Relaxed structures: Co2MnSi

In Co2MnSi, every Mn atom was replaced by V, Cr or Ru. Each began in the structure of Co2MnSi, and the atoms and the lattice relaxed within its symmetry.

Co2MnSi (Fm-3m), spin-polarized, relaxed in r2SCAN (GPAW):
{"group": "Fm-3m", "cell": {"a": 5.6}, "sites": [["Co", "8c", 0.25, 0.25, 0.25], ["Mn", "4a", 0, 0, 0], ["Si", "4b", 0, 0, 0.5]]}

Co2VSi (Fm-3m), spin-polarized, unstable to distortion according to a learned potential, relaxed in LDA (VASP):
{"group": "Fm-3m", "cell": {"a": 5.551}, "sites": [["Co", "8c", 0.25, 0.25, 0.25], ["Si", "4b", 0, 0, 0.5], ["V", "4a", 0, 0, 0]]}

Co2CrSi (Fm-3m), spin-polarized, relaxed in LDA (VASP):
{"group": "Fm-3m", "cell": {"a": 5.521}, "sites": [["Co", "8c", 0.25, 0.25, 0.25], ["Cr", "4a", 0, 0, 0], ["Si", "4b", 0, 0, 0.5]]}

Co2CrSi (Fm-3m), spin-polarized, relaxed in PBE (SIESTA):
{"group": "Fm-3m", "cell": {"a": 5.64}, "sites": [["Co", "8c", 0.25, 0.25, 0.25], ["Cr", "4a", 0, 0, 0], ["Si", "4b", 0, 0, 0.5]]}

Co2RuSi (Fm-3m), held on the lattice of Co2MnSi, spin-polarized, relaxed in LDA (VASP):
{"group": "Fm-3m", "cell": {"a": 5.513}, "sites": [["Co", "8c", 0.25, 0.25, 0.25], ["Ru", "4a", 0, 0, 0], ["Si", "4b", 0, 0, 0.5]]}

Co2RuSi (Fm-3m), held on the lattice of Co2MnSi, spin-polarized, relaxed in PBE (SIESTA) (doubtful):
{"group": "Fm-3m", "cell": {"a": 5.632}, "sites": [["Co", "8c", 0.25, 0.25, 0.25], ["Ru", "4a", 0, 0, 0], ["Si", "4b", 0, 0, 0.5]]}
